Relaxed structures: TaNbAsP

A uniaxial stress strained TaNbAsP along [010]. Positive strain is tensile. Indices refer to the conventional cell of the ordered crystal (Cm). The atoms and the rest of the lattice relaxed, so that the only stress is the imposed one.

TaNbAsP (Cm), relaxed in r2SCAN (VASP):
{"group": "Cm", "cell": {"a": 12.084, "b": 3.392, "c": 10.154, "beta": 106.34}, "sites": [["As", "2a", 0.1716, 0.5, 0.0555], ["As", "2a", 0.4142, 0.5, 0.6387], ["As", "2a", 0.4178, 0.5, 0.3065], ["Nb", "2a", 0.0005, 0.5, 0.8351], ["Nb", "2a", 0.004, 0.5, 0.5031], ["Nb", "2a", 0.2475, 0, 0.256], ["P", "2a", 0.1641, 0.5, 0.3887], ["P", "2a", 0.1666, 0.5, 0.7234], ["P", "2a", 0.4194, 0.5, 0.9718], ["Ta", "2a", 0.0007, 0.5, 0.1634], ["Ta", "2a", 0.2428, 0, 0.5813], ["Ta", "2a", 0.255, 0, 0.9113]]}

TaNbAsP (Cm), relaxed in PBE (VASP):
{"group": "Cm", "cell": {"a": 12.087, "b": 3.408, "c": 10.192, "beta": 106.39}, "sites": [["As", "2a", 0.1722, 0.5, 0.0558], ["As", "2a", 0.4143, 0.5, 0.6388], ["As", "2a", 0.4178, 0.5, 0.3069], ["Nb", "2a", 0.0006, 0.5, 0.8351], ["Nb", "2a", 0.004, 0.5, 0.5033], ["Nb", "2a", 0.2471, 0, 0.2565], ["P", "2a", 0.1639, 0.5, 0.3886], ["P", "2a", 0.1665, 0.5, 0.7234], ["P", "2a", 0.4199, 0.5, 0.9714], ["Ta", "2a", 0.0004, 0.5, 0.1631], ["Ta", "2a", 0.2423, 0, 0.5811], ["Ta", "2a", 0.2552, 0, 0.9107]]}

TaNbAsP (Cm), -2.4% uniaxial strain along [010], relaxed in r2SCAN (VASP):
{"group": "Cm", "cell": {"a": 12.18, "b": 3.311, "c": 10.247, "beta": 106.42}, "sites": [["As", "2a", 0.171, 0.5, 0.0553], ["As", "2a", 0.4143, 0.5, 0.6387], ["As", "2a", 0.4177, 0.5, 0.3062], ["Nb", "2a", 0.0017, 0.5, 0.8356], ["Nb", "2a", 0.0047, 0.5, 0.5032], ["Nb", "2a", 0.2469, 0, 0.2562], ["P", "2a", 0.1632, 0.5, 0.3886], ["P", "2a", 0.1659, 0.5, 0.7232], ["P", "2a", 0.4198, 0.5, 0.9717], ["Ta", "2a", 0.0017, 0.5, 0.1634], ["Ta", "2a", 0.2425, 0, 0.5813], ["Ta", "2a", 0.2548, 0, 0.9112]]}

TaNbAsP (Cm), -2.4% uniaxial strain along [010], relaxed in PBE (VASP):
{"group": "Cm", "cell": {"a": 12.185, "b": 3.326, "c": 10.289, "beta": 106.47}, "sites": [["As", "2a", 0.1716, 0.5, 0.0555], ["As", "2a", 0.4145, 0.5, 0.6389], ["As", "2a", 0.4177, 0.5, 0.3066], ["Nb", "2a", 0.0018, 0.5, 0.8356], ["Nb", "2a", 0.0047, 0.5, 0.5035], ["Nb", "2a", 0.2466, 0, 0.2567], ["P", "2a", 0.1628, 0.5, 0.3885], ["P", "2a", 0.1657, 0.5, 0.7231], ["P", "2a", 0.4203, 0.5, 0.9714], ["Ta", "2a", 0.0015, 0.5, 0.1631], ["Ta", "2a", 0.2419, 0, 0.5811], ["Ta", "2a", 0.2551, 0, 0.9107]]}

TaNbAsP (Cm), -1.2% uniaxial strain along [010], relaxed in r2SCAN (VASP):
{"group": "Cm", "cell": {"a": 12.122, "b": 3.352, "c": 10.205, "beta": 106.41}, "sites": [["As", "2a", 0.1713, 0.5, 0.0554], ["As", "2a", 0.4143, 0.5, 0.6386], ["As", "2a", 0.4178, 0.5, 0.3064], ["Nb", "2a", 0.001, 0.5, 0.8353], ["Nb", "2a", 0.0044, 0.5, 0.5032], ["Nb", "2a", 0.2472, 0, 0.2561], ["P", "2a", 0.1636, 0.5, 0.3886], ["P", "2a", 0.1663, 0.5, 0.7233], ["P", "2a", 0.4196, 0.5, 0.9717], ["Ta", "2a", 0.0012, 0.5, 0.1634], ["Ta", "2a", 0.2426, 0, 0.5813], ["Ta", "2a", 0.2549, 0, 0.9113]]}

TaNbAsP (Cm), -1.2% uniaxial strain along [010], relaxed in PBE (VASP):
{"group": "Cm", "cell": {"a": 12.132, "b": 3.367, "c": 10.243, "beta": 106.43}, "sites": [["As", "2a", 0.1719, 0.5, 0.0557], ["As", "2a", 0.4144, 0.5, 0.6389], ["As", "2a", 0.4177, 0.5, 0.3068], ["Nb", "2a", 0.0012, 0.5, 0.8354], ["Nb", "2a", 0.0043, 0.5, 0.5034], ["Nb", "2a", 0.2468, 0, 0.2565], ["P", "2a", 0.1634, 0.5, 0.3885], ["P", "2a", 0.1661, 0.5, 0.7232], ["P", "2a", 0.4201, 0.5, 0.9714], ["Ta", "2a", 0.0009, 0.5, 0.1631], ["Ta", "2a", 0.2421, 0, 0.581], ["Ta", "2a", 0.2551, 0, 0.9107]]}

TaNbAsP (Cm), +1.2% uniaxial strain along [010], relaxed in r2SCAN (VASP):
{"group": "Cm", "cell": {"a": 12.033, "b": 3.433, "c": 10.108, "beta": 106.37}, "sites": [["As", "2a", 0.172, 0.5, 0.0558], ["As", "2a", 0.414, 0.5, 0.6384], ["As", "2a", 0.4179, 0.5, 0.3066], ["Nb", "2a", 0.0038, 0.5, 0.5031], ["Nb", "2a", 0.2478, 0, 0.2563], ["Nb", "2a", 0.4999, 0, 0.8346], ["P", "2a", 0.1645, 0.5, 0.3887], ["P", "2a", 0.1669, 0.5, 0.7237], ["P", "2a", 0.4193, 0.5, 0.9716], ["Ta", "2a", 0.0003, 0.5, 0.1633], ["Ta", "2a", 0.2427, 0, 0.5815], ["Ta", "2a", 0.2551, 0, 0.9114]]}

TaNbAsP (Cm), +1.2% uniaxial strain along [010], relaxed in PBE (VASP):
{"group": "Cm", "cell": {"a": 12.04, "b": 3.449, "c": 10.144, "beta": 106.42}, "sites": [["As", "2a", 0.1727, 0.5, 0.056], ["As", "2a", 0.4142, 0.5, 0.6386], ["As", "2a", 0.4179, 0.5, 0.3069], ["Nb", "2a", 0.0037, 0.5, 0.5033], ["Nb", "2a", 0.2475, 0, 0.2567], ["Nb", "2a", 0.5, 0, 0.8346], ["P", "2a", 0.1644, 0.5, 0.3886], ["P", "2a", 0.1669, 0.5, 0.7236], ["P", "2a", 0.4197, 0.5, 0.9713], ["Ta", "2a", 0.2422, 0, 0.5813], ["Ta", "2a", 0.2552, 0, 0.9109], ["Ta", "2a", 0.5, 0, 0.163]]}

TaNbAsP (Cm), +2.4% uniaxial strain along [010], relaxed in r2SCAN (VASP):
{"group": "Cm", "cell": {"a": 11.995, "b": 3.474, "c": 10.065, "beta": 106.35}, "sites": [["As", "2a", 0.1723, 0.5, 0.0559], ["As", "2a", 0.414, 0.5, 0.6383], ["As", "2a", 0.418, 0.5, 0.3066], ["Nb", "2a", 0.0034, 0.5, 0.5029], ["Nb", "2a", 0.2481, 0, 0.2563], ["Nb", "2a", 0.4994, 0, 0.8343], ["P", "2a", 0.1649, 0.5, 0.3887], ["P", "2a", 0.1672, 0.5, 0.7238], ["P", "2a", 0.4191, 0.5, 0.9716], ["Ta", "2a", 0.2429, 0, 0.5816], ["Ta", "2a", 0.2551, 0, 0.9115], ["Ta", "2a", 0.4998, 0, 0.1632]]}

TaNbAsP (Cm), +2.4% uniaxial strain along [010], relaxed in PBE (VASP):
{"group": "Cm", "cell": {"a": 12.003, "b": 3.49, "c": 10.096, "beta": 106.4}, "sites": [["As", "2a", 0.173, 0.5, 0.0562], ["As", "2a", 0.4141, 0.5, 0.6385], ["As", "2a", 0.418, 0.5, 0.3069], ["Nb", "2a", 0.0032, 0.5, 0.5031], ["Nb", "2a", 0.2477, 0, 0.2568], ["Nb", "2a", 0.4995, 0, 0.8343], ["P", "2a", 0.1648, 0.5, 0.3887], ["P", "2a", 0.1672, 0.5, 0.7237], ["P", "2a", 0.4196, 0.5, 0.9713], ["Ta", "2a", 0.2424, 0, 0.5814], ["Ta", "2a", 0.2553, 0, 0.9109], ["Ta", "2a", 0.4995, 0, 0.1629]]}

TaNbAsP (Cm), +2.4% uniaxial strain along [010], other dimensions held, relaxed in r2SCAN (VASP):
{"group": "Cm", "cell": {"a": 12.084, "b": 3.474, "c": 10.154, "beta": 106.34}, "sites": [["As", "2a", 0.172, 0.5, 0.0557], ["As", "2a", 0.414, 0.5, 0.6384], ["As", "2a", 0.418, 0.5, 0.3067], ["Nb", "2a", 0.0038, 0.5, 0.5031], ["Nb", "2a", 0.248, 0, 0.2562], ["Nb", "2a", 0.4996, 0, 0.8345], ["P", "2a", 0.1647, 0.5, 0.3887], ["P", "2a", 0.1671, 0.5, 0.7237], ["P", "2a", 0.4191, 0.5, 0.9717], ["Ta", "2a", 0.0001, 0.5, 0.1633], ["Ta", "2a", 0.2428, 0, 0.5815], ["Ta", "2a", 0.2551, 0, 0.9114]]}

TaNbAsP (Cm), +2.4% uniaxial strain along [010], other dimensions held, relaxed in PBE (VASP):
{"group": "Cm", "cell": {"a": 12.087, "b": 3.49, "c": 10.192, "beta": 106.39}, "sites": [["As", "2a", 0.1727, 0.5, 0.056], ["As", "2a", 0.4142, 0.5, 0.6386], ["As", "2a", 0.418, 0.5, 0.307], ["Nb", "2a", 0.0036, 0.5, 0.5033], ["Nb", "2a", 0.2476, 0, 0.2567], ["Nb", "2a", 0.4996, 0, 0.8345], ["P", "2a", 0.1646, 0.5, 0.3887], ["P", "2a", 0.1671, 0.5, 0.7236], ["P", "2a", 0.4196, 0.5, 0.9714], ["Ta", "2a", 0.2422, 0, 0.5813], ["Ta", "2a", 0.2553, 0, 0.9108], ["Ta", "2a", 0.4998, 0, 0.163]]}
